Relaxed structures: Si3CGe2

The amount of Al in Si3CGe2 was varied, by putting it in place of one Si atom (next to 4 Ge) in cells of 30 and 12 atoms. In each cell the atoms and the lattice relaxed.

Al substituting for Si (next to 4 Ge) in Si3CGe2 (I-4m2), 6.67% Al, relaxed in PBEsol (GPAW):
{"group": "I-4", "cell": {"a": 8.059, "c": 15.891}, "sites": [["Al", "2b", 0, 0, 0.5], ["C", "2c", 0, 0.5, 0.25], ["C", "8g", 0.0972, 0.7999, 0.75], ["Ge", "4f", 0, 0.5, 0.5933], ["Ge", "8g", 0.0999, 0.7985, 0.4036], ["Ge", "8g", 0.102, 0.8002, 0.0928], ["Si", "4e", 0, 0, 0.1879], ["Si", "8g", 0.1002, 0.3011, 0.3109], ["Si", "8g", 0.1004, 0.3017, 0.0011], ["Si", "8g", 0.1031, 0.301, 0.6885]]}

Al substituting for Si (next to 4 Ge) in Si3CGe2 (I-4m2), 16.7% Al, relaxed in PBEsol (GPAW):
{"group": "C222", "cell": {"a": 5.031, "b": 16.364, "c": 5.038}, "sites": [["Al", "2b", 0, 0.5, 0], ["C", "4k", 0.25, 0.25, 0.2437], ["Ge", "8l", 0.2484, 0.0971, 0.747], ["Si", "2d", 0, 0, 0.5], ["Si", "4g", 0, 0.1893, 0], ["Si", "4h", 0, 0.3096, 0.5]]}
